Relaxed structures: Ga4Al2N5P

Biaxial strain was applied to Ga4Al2N5P in the (0001) plane. Positive strain is tensile. Indices refer to the conventional cell of the ordered crystal (P3m1). The atoms and the rest of the lattice relaxed, so that the only stress is the imposed one.

Ga4Al2N5P (P3m1), relaxed in PBE (VASP):
{"group": "P3m1", "cell": {"a": 3.282, "c": 16.26}, "sites": [["Al", "1b", "1/3", "2/3", 0.9922], ["Al", "1c", "2/3", "1/3", 0.8413], ["Ga", "1b", "1/3", "2/3", 0.3081], ["Ga", "1b", "1/3", "2/3", 0.6854], ["Ga", "1c", "2/3", "1/3", 0.1479], ["Ga", "1c", "2/3", "1/3", 0.5263], ["N", "1b", "1/3", "2/3", 0.1097], ["N", "1b", "1/3", "2/3", 0.8078], ["N", "1c", "2/3", "1/3", 0.2705], ["N", "1c", "2/3", "1/3", 0.6474], ["N", "1c", "2/3", "1/3", 0.9584], ["P", "1b", "1/3", "2/3", 0.4549]]}

Ga4Al2N5P (P3m1), -1.2% biaxial strain in the (0001) plane, relaxed in PBE (VASP):
{"group": "P3m1", "cell": {"a": 3.243, "c": 16.355}, "sites": [["Al", "1b", "1/3", "2/3", 0.9926], ["Al", "1c", "2/3", "1/3", 0.8415], ["Ga", "1b", "1/3", "2/3", 0.3087], ["Ga", "1b", "1/3", "2/3", 0.6858], ["Ga", "1c", "2/3", "1/3", 0.1485], ["Ga", "1c", "2/3", "1/3", 0.5268], ["N", "1b", "1/3", "2/3", 0.1094], ["N", "1b", "1/3", "2/3", 0.8074], ["N", "1c", "2/3", "1/3", 0.2701], ["N", "1c", "2/3", "1/3", 0.6469], ["N", "1c", "2/3", "1/3", 0.9581], ["P", "1b", "1/3", "2/3", 0.4543]]}

Ga4Al2N5P (P3m1), +1.2% biaxial strain in the (0001) plane, relaxed in PBE (VASP):
{"group": "P3m1", "cell": {"a": 3.322, "c": 16.16}, "sites": [["Al", "1b", "1/3", "2/3", 0.9918], ["Al", "1c", "2/3", "1/3", 0.841], ["Ga", "1b", "1/3", "2/3", 0.3076], ["Ga", "1b", "1/3", "2/3", 0.6851], ["Ga", "1c", "2/3", "1/3", 0.1475], ["Ga", "1c", "2/3", "1/3", 0.5258], ["N", "1b", "1/3", "2/3", 0.11], ["N", "1b", "1/3", "2/3", 0.8082], ["N", "1c", "2/3", "1/3", 0.2708], ["N", "1c", "2/3", "1/3", 0.6479], ["N", "1c", "2/3", "1/3", 0.9588], ["P", "1b", "1/3", "2/3", 0.4556]]}

Ga4Al2N5P (P3m1), +2.4% biaxial strain in the (0001) plane, relaxed in PBE (VASP):
{"group": "P3m1", "cell": {"a": 3.361, "c": 16.06}, "sites": [["Al", "1b", "1/3", "2/3", 0.9913], ["Al", "1c", "2/3", "1/3", 0.8407], ["Ga", "1b", "1/3", "2/3", 0.3072], ["Ga", "1b", "1/3", "2/3", 0.6848], ["Ga", "1c", "2/3", "1/3", 0.1469], ["Ga", "1c", "2/3", "1/3", 0.5253], ["N", "1b", "1/3", "2/3", 0.1103], ["N", "1b", "1/3", "2/3", 0.8087], ["N", "1c", "2/3", "1/3", 0.2711], ["N", "1c", "2/3", "1/3", 0.6484], ["N", "1c", "2/3", "1/3", 0.9591], ["P", "1b", "1/3", "2/3", 0.4563]]}

Ga4Al2N5P (P3m1), +2.4% biaxial strain in the (0001) plane, other dimensions held, relaxed in PBE (VASP):
{"group": "P3m1", "cell": {"a": 3.361, "c": 16.26}, "sites": [["Al", "1b", "1/3", "2/3", 0.9917], ["Al", "1c", "2/3", "1/3", 0.841], ["Ga", "1b", "1/3", "2/3", 0.3074], ["Ga", "1b", "1/3", "2/3", 0.6851], ["Ga", "1c", "2/3", "1/3", 0.1473], ["Ga", "1c", "2/3", "1/3", 0.5257], ["N", "1b", "1/3", "2/3", 0.1099], ["N", "1b", "1/3", "2/3", 0.8082], ["N", "1c", "2/3", "1/3", 0.2708], ["N", "1c", "2/3", "1/3", 0.6479], ["N", "1c", "2/3", "1/3", 0.9586], ["P", "1b", "1/3", "2/3", 0.4564]]}
